CuAu3In5Sn3 (Cm)

This crystal was built from Au4In5Sn3 (I-42m; itself made from AuIn2 by substitution) by replacing 25% of the Au by Cu in an ordered pattern.

r2SCAN: meta-GGA DFT (our DFT code), gave the structure
MACE-MPA-0: machine-learned potential, relaxed for itself

Computing times, on virtual CPUs of a shared AMD EPYC server
Method | k-points | One run
r2SCAN (our DFT code) | 7×7×7 | 4.9 min on 4 CPUs
r2SCAN (VASP) | 7×7×7 | not given
HSE06 (our DFT code) | 7×7×7 | 2.6 min on 16 CPUs
MACE-MPA-0 | n/a | under 1 s on 1 CPU
One run is the wall time to compute the 12-atom cell from scratch, at fixed geometry with those k-points, plus any analysis of its bands, orbitals and charges, which differs between methods.

The density of states is a broadened average over interpolated bands, and can be 20% or more from the value at the Fermi level itself. The k-mesh alone can make changes of about 3% in the density of states, so its trend here is hardly resolved.

The crystal is monoclinic (Cm). Its primitive cell in extended XYZ format, in Å:
12
Lattice="-3.2744 3.2779 6.5591 3.2779 -3.2744 6.5591 3.2769 3.2769 -6.5574" pbc="T T T"
In 0.049 3.244 6.527
In 3.244 0.049 6.527
In 3.243 3.243 3.351
In 3.233 3.233 6.52
In 0.031 0.031 3.282
Sn 0.051 3.231 3.323
Sn 3.231 0.051 3.323
Sn 0.05 0.05 6.512
Cu 1.625 1.625 4.914
Au 1.64 1.64 -1.625
Au 1.638 -1.626 8.193
Au -1.626 1.638 8.193

At 0 K, MACE-MPA-0 finds no imaginary vibration at the zone centre. Its r2SCAN energy of mixing from Au4In5Sn3 and Cu4In5Sn3 in the I-42m structure is +4 meV/atom.

Formation energy (eV/atom): r2SCAN gives −0.174, MACE-MPA-0 gives −0.157
Volume per atom (Å³): r2SCAN gives 23.48, MACE-MPA-0 gives 24.59
Bulk modulus (GPa): MACE-MPA-0 gives 59
Density of states within 0.4 eV of E_F (states/eV per atom): r2SCAN gives 0.32

It has no band gap in r2SCAN. It has none in HSE06 either.